Tetragonal CaReSb2 from first principles

CaReSb2 was modelled from CaMnSb2 (P4/nmm) by replacing Mn by Re.

Method
r2SCAN: meta-GGA DFT (VASP), gave the structure
PBEsol: plane-wave DFT (VASP), relaxed for itself
PBEsol+SOC: plane-wave DFT (VASP), at the r2SCAN geometry
PET-OMat-S: machine-learned potential, relaxed for itself

Computing times, on virtual CPUs of a shared Intel Xeon server
Method | k-points | One run
r2SCAN (VASP) | 8×8×4 | not given
r2SCAN (GPAW) | 8×8×4 | 7.1 min on 8 CPUs
PBEsol (VASP) | 8×8×4 | not given
PBEsol+SOC (VASP) | 8×8×4 | not given
LAK (VASP) | 8×8×4 | not given
HSE06 (VASP) | 5×5×2 | not given
HSEsol (VASP) | 5×5×2 | not given
PET-OMat-S | n/a | under 1 s on 1 CPU
One run is the wall time to compute the 8-atom cell from scratch, at fixed geometry with those k-points, plus any analysis of its bands, orbitals and charges, which differs between methods.

A machine-learned potential finds that this structure, once disturbed, distorts and gains at least 77 meV per atom. The density of states is a broadened average over interpolated bands, and can be 20% or more from the value at the Fermi level itself.

Structure
The crystal is tetragonal (P4/nmm). Its primitive cell in extended XYZ format, in Å:
8
Lattice="-4.2278 0 0 0 -4.2278 0 0 0 10.8684" pbc="T T T"
Ca -2.114 0 2.877
Ca 0 -2.114 7.991
Re 0 0 0
Re -2.114 -2.114 0
Sb 0 0 5.434
Sb -2.114 -2.114 5.434
Sb -2.114 0 9.204
Sb 0 -2.114 1.664

Stability
At 0 K, PBEsol finds it unstable, with imaginary vibration at the zone centre (down to 75i cm⁻¹).

Properties
Method | Formation energy (eV/atom) | Volume per atom (Å³) | Density of states at E_F (states/eV per atom) | Highest phonon at Γ (cm⁻¹)
r2SCAN | −0.243 | 24.28 | 0.58 | n/a
PBEsol | −0.186 | 23.31 | 0.67 | 213
PBEsol+SOC | n/a | n/a | 0.65 | n/a
PET-OMat-S | −0.155 | 24.36 | n/a | 206

It has no band gap in r2SCAN, and the states at the Fermi level are mainly Re d.